Tetragonal Ba2ScBiN6 from first principles

This crystal was modelled from BaBiO3 (Pm-3m) by replacing O by N, then making a 1 + 1 superlattice of Bi and Sc (001) planes.

The geometry is from r2SCAN (our DFT code, 500 eV cutoff) under symmetry constraints. Values from the hybrid HSE06 (our DFT code) and PBEsol (our DFT code) follow a separate relaxation.

Computing times, on virtual CPUs of a shared AMD EPYC server
Method | k-points | One run
r2SCAN (our DFT code) | 8×8×4 | 45 s on 1 CPU
r2SCAN (VASP) | 8×8×4 | not given
PBEsol (our DFT code) | 8×8×4 | 25 s on 1 CPU
MN15-L (VASP) | 8×8×4 | not given
r2SCAN+SOC (our DFT code) | 8×8×4 | 2.8 min on 1 CPU
HSE06 (our DFT code) | 8×8×4 | 75 s on 6 CPUs
HISS (our DFT code) | 8×8×4 | 2.4 min on 6 CPUs
One run is the wall time to compute the 10-atom cell from scratch, at fixed geometry with those k-points, plus any analysis of its bands, orbitals and charges, which differs between methods.

A machine-learned potential finds that this structure, once disturbed, distorts and gains at least 6 meV per atom. HSE06 tends to make a metal's bands too wide and its moments too large, so a GGA is often nearer to measurement. The density of states is a broadened average over interpolated bands, and can be 20% or more from the value at the Fermi level itself. The k-mesh alone can make changes of about 3% in the density of states, so its trend here is hardly resolved.

{"space_group": "P4/mmm (No. 123)", "abc_angstrom": [4.34, 4.34, 8.57], "angles": [90, 90, 90], "sites": [["N", "2f", 0, 0.5, 0], ["N", "2e", 0, 0.5, 0.5], ["N", "2h", 0.5, 0.5, 0.248], ["Ba", "2g", 0, 0, 0.2444], ["Sc", "1c", 0.5, 0.5, 0], ["Bi", "1d", 0.5, 0.5, 0.5]]}

At 0 K, PBEsol finds it unstable, with imaginary vibration at the zone centre (down to 91i cm⁻¹). In r2SCAN it is unstable against its elements.

Formation energy (eV/atom): r2SCAN gives 0.375, HSE06 gives 0.780, PBEsol gives 0.356
Volume per atom (Å³): r2SCAN gives 16.14, HSE06 gives 15.95, PBEsol gives 15.76
Density of states within 0.4 eV of E_F (states/eV per atom): r2SCAN gives 1.00, HSE06 gives 0.79, PBEsol gives 0.99

It has no band gap in r2SCAN, and the states at the Fermi level are mainly N p. It has none in HSE06 or HISS either. In VASP, r2SCAN gives a formation energy of 0.332 eV/atom.